In8PAs7 (R3m)

The starting structure is that of InAs (F-43m), with 1/8 of the As replaced by P in one ordered arrangement.

The geometry is from r2SCAN (500 eV cutoff) under symmetry constraints. Single-point runs followed with the hybrid HSE06.

Computing times, on virtual CPUs of a shared AMD EPYC server
Method | k-points | One run
r2SCAN | 7×7×7 | 3.3 min on 2 CPUs
r2SCAN+D3(BJ)-ATM | 7×7×7 | 2 min on 2 CPUs
HSE06 | 4×4×4 | 81 s on 8 CPUs
PBE0 | 4×4×4 | 1.8 min on 8 CPUs
One run is the wall time to compute the 16-atom cell from scratch, at fixed geometry with those k-points, plus any analysis of its bands, orbitals and charges, which differs between methods.

The formation energy's elemental references include orthorhombic P. For the thermal conductivity, force constants were fitted to randomly displaced supercells, with k-meshes of their own, for the phonons' Boltzmann equation with three-phonon, four-phonon and isotope scattering. The crystal is perfect, ordered and at its 0 K volume, and conduction and scattering by electrons are left out. With r2SCAN or PBEsol, half of about 90 measured crystals came within a fifth and nine in ten within a factor of 2, not counting the softest and most anharmonic, for which no value is given. Where a gap was too narrow for Born charges, long-range dipole forces are left out, which in tests changed a value by up to about 10%. A random alloy can conduct several times less than an ordered one, and tens of times less if its masses differ widely. A learned potential lacks long-range dipole forces, and is typically 10 to 25% from DFT.

The crystal is trigonal (R3m). Its primitive cell in fractional coordinates:
a, b, c = 4.302, 4.302, 28.201 Å; α, β, γ = 94.37°, 94.37°, 60°
P 0.2501 0.2501 0.7503
As 0.9995 0.9995 0.9984
As 0.3747 0.3747 0.1241
As 0.75 0.75 0.25
As 0.1253 0.1253 0.3758
As 0.5005 0.5005 0.5016
As 0.8758 0.8758 0.6273
As 0.6242 0.6242 0.8726
In 0.3433 0.3433 0.03
In 0.7186 0.7186 0.1558
In 0.0939 0.0939 0.2816
In 0.4692 0.4692 0.4075
In 0.8444 0.8444 0.5332
In 0.2197 0.2197 0.659
In 0.5928 0.5928 0.7784
In 0.9681 0.9681 0.9043

At 0 K, r2SCAN finds no imaginary vibration at the zone centre.

Property | r2SCAN | HSE06
Band gap (eV) | 0.16 | 0.46
Formation energy (eV/atom) | −0.387 | n/a
Volume per atom (Å³) | 28.14 | n/a
Mean lattice thermal conductivity at 300 K (W/(m K)) | 21.2 | n/a

The r2SCAN gap is so narrow that the bands may be crossed or inverted. PBE0 typically makes a semiconductor's gap 0.5 eV too wide. The hybrid PBE0 in a DFT program disagrees on the band gap, giving 0.93 eV. PBEsol in a DFT program disagrees on the formation energy, giving −0.193 eV/atom.